Relaxed structures: TiSi

One point defect at a time was put into TiSi: Si vacancy; Ti vacancy; B interstitial. The perfect cell has 32 atoms. Its lattice was held, and the atoms relaxed.

A neutral B interstitial in TiSi (Pnma), 32-atom cell, relaxed in PBEsol:
33
Lattice="6.4546 0 -4.9629 -6.4546 0 -4.9629 0 7.2428 -4.9629" pbc="T T T"
B -2.223 6.337 -12.2
Si -0.293 6.337 -11.701
Si -3.505 6.337 -10.659
Si 2.93 6.337 -10.672
Ti 1.108 4.541 -10.585
Ti -1.136 2.704 -9.304
Ti -1.156 6.337 -9.325
Ti 5.312 6.337 -9.277
Si -2.943 4.504 -9.218
Si 3.498 4.52 -9.227
Si 0.307 0.936 -8.187
Si -6.148 4.496 -8.187
Si 0.28 4.546 -8.195
Ti -4.363 2.708 -8.089
Ti 2.092 2.724 -8.089
Ti -4.377 6.337 -8.102
Ti 2.106 6.337 -8.08
Ti 4.353 0.924 -6.818
Ti -2.093 1.132 -6.823
Ti 4.362 4.3 -6.823
Ti -2.102 4.508 -6.818
Si 6.226 2.669 -6.727
Si -0.229 2.763 -6.727
Si -0.316 6.337 -6.726
Si 2.879 2.679 -5.676
Si -3.576 2.753 -5.676
Ti -5.317 0.883 -5.614
Ti 1.108 0.891 -5.622
Ti 1.138 4.55 -5.614
Si -2.943 0.928 -4.256
Si 3.498 0.912 -4.264
Ti -1.136 2.729 -4.341
Si 0.28 0.886 -3.232
